Relaxed structures: TaAl2

The crystal structure of TaAl2 was changed from P6422 to Pnma or Fddd. The composition was held, and the atoms and the lattice relaxed within each structure's symmetry.

TaAl2 (Pnma), relaxed in HSE06:
{"group": "Pnma", "cell": {"a": 5.654, "b": 3.836, "c": 8.874}, "sites": [["Al", "4c", 0.1224, 0.25, 0.5668], ["Al", "4c", 0.1433, 0.25, 0.2344], ["Ta", "4c", 0.1221, 0.25, 0.895]]}

TaAl2 (Fddd), unstable to distortion according to a learned potential, relaxed in r2SCAN:
{"group": "Fddd", "origin": 2, "cell": {"a": 5.103, "b": 8.471, "c": 9.176}, "sites": [["Al", "16f", 0.125, 0.2925, 0.125], ["Ta", "8b", 0.125, 0.125, 0.625]]}

TaAl2 (Fddd), unstable to distortion according to a learned potential, relaxed in PBEsol:
{"group": "Fddd", "origin": 2, "cell": {"a": 5.085, "b": 8.44, "c": 9.168}, "sites": [["Al", "16f", 0.125, 0.2925, 0.125], ["Ta", "8b", 0.125, 0.125, 0.625]]}

TaAl2 (Fddd), unstable to distortion according to a learned potential, relaxed in HSE06:
{"group": "Fddd", "origin": 2, "cell": {"a": 5.116, "b": 8.517, "c": 9.152}, "sites": [["Al", "16f", 0.125, 0.2939, 0.125], ["Ta", "8b", 0.125, 0.125, 0.625]]}
